Relaxed structures: In2Ga3Sb5

One point defect at a time was put into In2Ga3Sb5: Ga vacancy (site 2 of 3); In vacancy (site 2 of 2); Sb vacancy (site 5 of 5). The perfect cell has 30 atoms. Its lattice was held, and the atoms relaxed.

In2Ga3Sb5 (Cm), relaxed in PBE (VASP):
{"group": "Cm", "cell": {"a": 7.825, "b": 4.518, "c": 18.637, "beta": 98.04}, "sites": [["Ga", "2a", 0.1012, 0.5, 0.8038], ["Ga", "2a", 0.3002, 0.5, 0.3999], ["Ga", "2a", 0.498, 0.5, 0.9952], ["In", "2a", 0.2013, 0, 0.6034], ["In", "2a", 0.3996, 0, 0.199], ["Sb", "2a", 0.047, 0, 0.141], ["Sb", "2a", 0.1496, 0.5, 0.9497], ["Sb", "2a", 0.2528, 0, 0.7585], ["Sb", "2a", 0.3487, 0.5, 0.5454], ["Sb", "2a", 0.4516, 0, 0.354]]}

A neutral Ga vacancy (site 2 of 3) in In2Ga3Sb5 (Cm), 30-atom cell, spin-polarized, relaxed in PBE (VASP):
29
Lattice="0 -7.8247 0 6.7763 -3.9123 0 -2.2588 1.3041 18.4534" pbc="T T T"
Ga 2.264 -3.908 0.033
Ga -0.001 -0.007 0.033
Ga 4.509 -7.819 0.053
Sb 0.007 -5.221 0.911
Sb 4.517 -5.205 0.929
Sb 2.249 -1.31 0.929
Ga 0.009 -5.222 3.66
Ga 4.52 -5.212 3.675
Ga 2.257 -1.309 3.675
Sb 4.524 -10.407 4.536
Sb 2.286 -6.536 4.542
Sb -0.019 -2.627 4.536
In 4.532 -10.223 7.461
In 2.449 -6.63 7.471
In -0.175 -2.726 7.461
Sb 2.272 -3.914 8.365
Sb 0.008 -0.011 8.365
Sb 4.532 -7.833 9.161
Ga 2.256 -3.902 11.078
Ga -0.011 -0.003 11.078
Sb 2.362 -9.055 11.72
Sb 4.505 -5.343 11.72
Sb -0.109 -5.154 11.705
In 2.259 -9.116 14.607
In -0.018 -5.206 14.599
In 4.506 -5.223 14.607
Sb 2.25 -6.515 15.774
Sb -0.007 -2.604 15.76
Sb 4.51 -2.604 15.76

A neutral In vacancy (site 2 of 2) in In2Ga3Sb5 (Cm), 30-atom cell, spin-polarized, relaxed in PBE (VASP):
29
Lattice="0 -7.8247 0 6.7763 -3.9123 0 -2.2588 1.3041 18.4534" pbc="T T T"
Ga 4.521 -7.823 0.135
Ga 2.259 -3.916 0.135
Ga 0.005 -0.003 0.109
Sb -0.008 -5.228 1.003
Sb 4.524 -5.204 1.003
Sb 2.27 -1.311 1
Ga -0.038 -5.246 3.757
Ga 4.524 -5.169 3.757
Ga 2.307 -1.332 3.751
Sb 2.265 -6.526 4.549
Sb 0.008 -2.611 4.549
Sb 4.52 -2.61 4.754
In 2.258 -6.524 7.501
In 0.003 -2.606 7.501
Sb 4.525 -8.325 8.208
Sb 2.695 -3.668 8.208
Sb -0.445 0.257 8.201
Ga 4.511 -7.855 10.908
Ga 2.282 -3.892 10.908
Ga -0.034 0.019 10.901
Sb 0.014 -5.204 11.818
Sb 4.514 -5.234 11.818
Sb 2.233 -1.289 11.82
In 0.01 -5.208 14.702
In 4.515 -5.229 14.702
In 2.239 -1.293 14.708
Sb 4.516 -2.607 15.824
Sb 2.258 -6.515 15.861
Sb -0.005 -2.61 15.861

A neutral Sb vacancy (site 5 of 5) in In2Ga3Sb5 (Cm), 30-atom cell, relaxed in PBE (VASP):
29
Lattice="0 -7.8247 0 6.7763 -3.9123 0 -2.2588 1.3041 18.4534" pbc="T T T"
Ga 4.511 -7.392 0.514
Ga 6.399 -4.122 0.514
Sb 2.231 -9.014 0.94
Sb -0.113 -5.249 0.94
Ga 4.795 -5.376 2.936
Ga 0.17 -5.29 3.609
Ga 2.407 -1.414 3.609
Sb 2.506 -6.564 4.28
Sb 4.679 -2.801 4.28
Sb 0.111 -2.673 4.369
In 2.377 -6.527 7.174
In 4.583 -2.707 7.174
In 0.017 -2.618 7.256
Sb 4.56 -7.907 8.343
Sb 0.093 -7.82 8.343
Sb 2.295 -3.933 8.353
Ga 4.525 -7.853 11.073
Ga 0.029 -7.817 11.073
Ga 2.245 -3.905 11.085
Sb 4.512 -5.213 11.899
Sb 2.271 -9.113 11.996
Sb -0.008 -5.235 11.996
In 4.344 -5.116 14.791
In 2.269 -9.024 14.932
In -0.086 -5.278 14.932
Sb -0.094 -2.554 15.758
Sb 2.211 -6.416 16.133
Sb 4.403 -2.619 16.133
Ga -0.478 -2.332 18.375
